Computed properties of Ni2B (P63/mmc)

Ni2B was derived from Pt2B (P63/mmc) by replacing Pt by Ni.

Our DFT code relaxed the cell in r2SCAN, with our DFT code's soft PAW datasets, plane waves to 500 eV, Gaussian smearing of 0.1 eV. That geometry also served for RPA@r2SCAN (VASP). A copy was also relaxed with the hybrid HSE06 (our DFT code) and PBEsol (our DFT code).

Computing times, on virtual CPUs of a shared AMD EPYC server
Method | k-points | One run
r2SCAN (our DFT code) | 16×16×4 | 28 s on 1 CPU
PBEsol (our DFT code) | 16×16×4 | 22 s on 1 CPU
r2SCAN+SOC (VASP) | 16×16×4 | not given
SCAN (VASP) | 16×16×4 | not given
r2SCAN-L (VASP) | 16×16×4 | not given
HSE06 (our DFT code) | 13×13×3 | 35 s on 4 CPUs
RPA@r2SCAN (VASP) | n/a | not given
PBEsol+DMFT (w2dynamics) | 28×28×6 | not given
One run is the wall time to compute the 6-atom cell from scratch, at fixed geometry with those k-points, plus any analysis of its bands, orbitals and charges, which differs between methods. The RPA's time for a cell covers about twenty starts of its program, on the primitive cell and several k-meshes, which count as one run. DMFT's k-points and times are for primitive cells, which can have fewer atoms, and one run covers its bands and all the iterations of its loop.

The properties listed below are for a state with no moment on Ni. The RPA's numerical error is about 5 meV per atom in a crystal with a clear gap and 15 in one without, or at times three times that, so it doesn't resolve smaller differences. Its formation energies count from magnetic elements whose own energies can be 0.1 to 0.2 eV per atom off. HSE06 tends to make a metal's bands too wide and its moments too large, so a GGA is often nearer to measurement. The density of states is a broadened average over interpolated bands, and can be 20% or more from the value at the Fermi level itself.

The crystal is hexagonal, P63/mmc (No. 194), with a = 2.574 Å, c = 9.496 Å. Its sites are B 2c (1/3, 2/3, 1/4); Ni 4f (2/3, 1/3, 0.109).

At 0 K, PBEsol finds no imaginary vibration at the zone centre.

Formation energy (eV/atom): r2SCAN gives −0.068, HSE06 gives −0.024, PBEsol gives −0.143, RPA@r2SCAN gives −0.003
Volume per atom (Å³): r2SCAN gives 9.08, HSE06 gives 9.11, PBEsol gives 8.96
Bulk modulus (GPa): r2SCAN gives 214, PBEsol gives 229
Density of states at E_F (states/eV per atom): r2SCAN gives 0.61, HSE06 gives 0.38, PBEsol gives 0.63
Shear modulus (GPa): r2SCAN gives 53, PBEsol gives 66
Debye temperature from elasticity (K): r2SCAN gives 420, PBEsol gives 465

It has no band gap in r2SCAN, and the states at the Fermi level are mainly Ni d. It has none in HSE06 either. Dynamical mean-field theory (PBEsol+DMFT in w2dynamics; U = 8.5 eV and J = 0.93 eV on Ni d) describes the paramagnet at 600 K. Such results depend on U and J. The paramagnet is a Fermi liquid. It has a mass enhancement of 1.3 and no large unscreened d moment.

A sample of this composition has been made, with a cell that fits I4/mcm (Shahbazi et al., 2018).